Relaxed structures: MgZn3O4

In MgZn3O4, every Mg atom was replaced by Ca or Cd. Each began in the structure of MgZn3O4, and the atoms and the lattice relaxed within its symmetry.

MgZn3O4 (Pm), relaxed in PBE:
{"group": "Pm", "cell": {"a": 5.262, "b": 3.292, "c": 5.677, "beta": 90.0}, "sites": [["Mg", "1b", 0.9989, 0.5, 0.6687], ["O", "1a", 0.3798, 0, 0.1668], ["O", "1a", 0.883, 0, 0.8304], ["O", "1b", 0.3788, 0.5, 0.6673], ["O", "1b", 0.8817, 0.5, 0.3354], ["Zn", "1a", 0.5023, 0, 0.8331], ["Zn", "1a", 0.9965, 0, 0.1653], ["Zn", "1b", 0.5002, 0.5, 0.333]]}

CdZn3O4 (Pm), relaxed in PBE:
{"group": "Pm", "cell": {"a": 5.436, "b": 3.347, "c": 5.873, "beta": 90.36}, "sites": [["Cd", "1b", 0.0034, 0.5, 0.3388], ["O", "1a", 0.372, 0, 0.8314], ["O", "1a", 0.8632, 0, 0.1401], ["O", "1b", 0.4132, 0.5, 0.3359], ["O", "1b", 0.8688, 0.5, 0.6896], ["Zn", "1a", 0.5006, 0, 0.1584], ["Zn", "1a", 0, 0, 0.8324], ["Zn", "1b", 0.5, 0.5, 0.6735]]}

CdZn3O4 (Pm), held on the lattice of MgZn3O4, relaxed in PBE:
{"group": "Pm", "cell": {"a": 5.262, "b": 3.292, "c": 5.677, "beta": 90.0}, "sites": [["Cd", "1b", 0.0043, 0.5, 0.6617], ["O", "1a", 0.3729, 0, 0.1705], ["O", "1a", 0.8633, 0, 0.8588], ["O", "1b", 0.4176, 0.5, 0.6646], ["O", "1b", 0.8683, 0.5, 0.3067], ["Zn", "1a", 0.0002, 0, 0.1712], ["Zn", "1a", 0.4967, 0, 0.8415], ["Zn", "1b", 0.4978, 0.5, 0.325]]}
